Relaxed structures: MgCr2O5

In MgCr2O5, every Cr atom was replaced by Ti or Nb. Each began in the structure of MgCr2O5, and the atoms and the lattice relaxed within its symmetry.

MgCr2O5 (Cmcm), spin-polarized, relaxed in r2SCAN+rVV10:
{"group": "Cmcm", "cell": {"a": 3.592, "b": 9.885, "c": 11.064}, "sites": [["Cr", "8f", 0, 0.2108, 0.0973], ["Mg", "4c", 0, 0.0996, 0.75], ["O", "4c", 0, 0.3033, 0.25], ["O", "8f", 0, 0.0487, 0.1297], ["O", "8f", 0, 0.2275, 0.5772]]}

MgCr2O5 (Cmcm), spin-polarized, relaxed in HSE06:
{"group": "Cmcm", "cell": {"a": 3.583, "b": 9.982, "c": 11.116}, "sites": [["Cr", "8f", 0, 0.2125, 0.0978], ["Mg", "4c", 0, 0.0976, 0.75], ["O", "4c", 0, 0.3043, 0.25], ["O", "8f", 0, 0.0536, 0.1336], ["O", "8f", 0, 0.2261, 0.5762]]}

MgTi2O5 (Cmcm), relaxed in r2SCAN:
{"group": "Cmcm", "cell": {"a": 3.702, "b": 9.999, "c": 11.327}, "sites": [["Mg", "4c", 0, 0.1034, 0.75], ["O", "4c", 0, 0.2999, 0.25], ["O", "8f", 0, 0.0387, 0.1285], ["O", "8f", 0, 0.2383, 0.5773], ["Ti", "8f", 0, 0.2025, 0.0983]]}

MgTi2O5 (Cmcm), relaxed in PBEsol:
{"group": "Cmcm", "cell": {"a": 3.694, "b": 10.019, "c": 11.306}, "sites": [["Mg", "4c", 0, 0.1023, 0.75], ["O", "4c", 0, 0.3005, 0.25], ["O", "8f", 0, 0.0402, 0.1285], ["O", "8f", 0, 0.2372, 0.5772], ["Ti", "8f", 0, 0.2037, 0.0982]]}

MgTi2O5 (Cmcm), relaxed in r2SCAN+rVV10:
{"group": "Cmcm", "cell": {"a": 3.698, "b": 9.95, "c": 11.279}, "sites": [["Mg", "4c", 0, 0.1059, 0.75], ["O", "4c", 0, 0.2981, 0.25], ["O", "8f", 0, 0.036, 0.1278], ["O", "8f", 0, 0.2398, 0.5777], ["Ti", "8f", 0, 0.2007, 0.098]]}

MgTi2O5 (Cmcm), relaxed in HSE06:
{"group": "Cmcm", "cell": {"a": 3.688, "b": 10.025, "c": 11.346}, "sites": [["Mg", "4c", 0, 0.1003, 0.75], ["O", "4c", 0, 0.3011, 0.25], ["O", "8f", 0, 0.0419, 0.1292], ["O", "8f", 0, 0.2373, 0.5765], ["Ti", "8f", 0, 0.2039, 0.0987]]}

MgNb2O5 (Cmcm), unstable to distortion according to a learned potential, relaxed in r2SCAN:
{"group": "Cmcm", "cell": {"a": 3.928, "b": 10.143, "c": 11.33}, "sites": [["Mg", "4c", 0, 0.0873, 0.75], ["Nb", "8f", 0, 0.2273, 0.0914], ["O", "4c", 0, 0.3357, 0.25], ["O", "8f", 0, 0.0592, 0.1278], ["O", "8f", 0, 0.2143, 0.5984]]}

MgNb2O5 (Cmcm), unstable to distortion according to a learned potential, relaxed in PBEsol:
{"group": "Cmcm", "cell": {"a": 3.872, "b": 10.191, "c": 11.419}, "sites": [["Mg", "4c", 0, 0.0839, 0.75], ["Nb", "8f", 0, 0.2301, 0.0915], ["O", "4c", 0, 0.335, 0.25], ["O", "8f", 0, 0.0632, 0.1298], ["O", "8f", 0, 0.2077, 0.5959]]}

MgNb2O5 (Cmcm), unstable to distortion according to a learned potential, relaxed in r2SCAN+rVV10:
{"group": "Cmcm", "cell": {"a": 3.934, "b": 10.083, "c": 11.258}, "sites": [["Mg", "4c", 0, 0.0886, 0.75], ["Nb", "8f", 0, 0.2263, 0.0913], ["O", "4c", 0, 0.336, 0.25], ["O", "8f", 0, 0.0568, 0.1265], ["O", "8f", 0, 0.2168, 0.5994]]}

MgNb2O5 (Cmcm), unstable to distortion according to a learned potential, relaxed in HSE06:
{"group": "Cmcm", "cell": {"a": 3.918, "b": 10.156, "c": 11.299}, "sites": [["Mg", "4c", 0, 0.0867, 0.75], ["Nb", "8f", 0, 0.2273, 0.0912], ["O", "4c", 0, 0.3352, 0.25], ["O", "8f", 0, 0.061, 0.1281], ["O", "8f", 0, 0.2148, 0.5977]]}

MgTi2O5 (Cmcm), held on the lattice of MgCr2O5, relaxed in r2SCAN:
{"group": "Cmcm", "cell": {"a": 3.6, "b": 9.929, "c": 11.094}, "sites": [["Mg", "4c", 0, 0.1896, 0.75], ["O", "4c", 0, 0.2082, 0.25], ["O", "8f", 0, 0.0478, 0.606], ["O", "8f", 0, 0.3117, 0.5645], ["Ti", "8f", 0, 0.1281, 0.0718]]}

MgTi2O5 (Cmcm), held on the lattice of MgCr2O5, relaxed in PBEsol:
{"group": "Cmcm", "cell": {"a": 3.596, "b": 9.917, "c": 11.066}, "sites": [["Mg", "4c", 0, 0.191, 0.75], ["O", "4c", 0, 0.2065, 0.25], ["O", "8f", 0, 0.0481, 0.6052], ["O", "8f", 0, 0.3111, 0.5641], ["Ti", "8f", 0, 0.1282, 0.0704]]}

MgTi2O5 (Cmcm), held on the lattice of MgCr2O5, relaxed in r2SCAN+rVV10:
{"group": "Cmcm", "cell": {"a": 3.593, "b": 9.883, "c": 11.061}, "sites": [["Mg", "4c", 0, 0.1888, 0.75], ["O", "4c", 0, 0.2084, 0.25], ["O", "8f", 0, 0.048, 0.6062], ["O", "8f", 0, 0.311, 0.5642], ["Ti", "8f", 0, 0.1287, 0.0716]]}

MgTi2O5 (Cmcm), held on the lattice of MgCr2O5, relaxed in HSE06:
{"group": "Cmcm", "cell": {"a": 3.583, "b": 9.988, "c": 11.114}, "sites": [["Mg", "4c", 0, 0.1914, 0.75], ["O", "4c", 0, 0.2064, 0.25], ["O", "8f", 0, 0.0477, 0.6052], ["O", "8f", 0, 0.3137, 0.565], ["Ti", "8f", 0, 0.126, 0.0725]]}
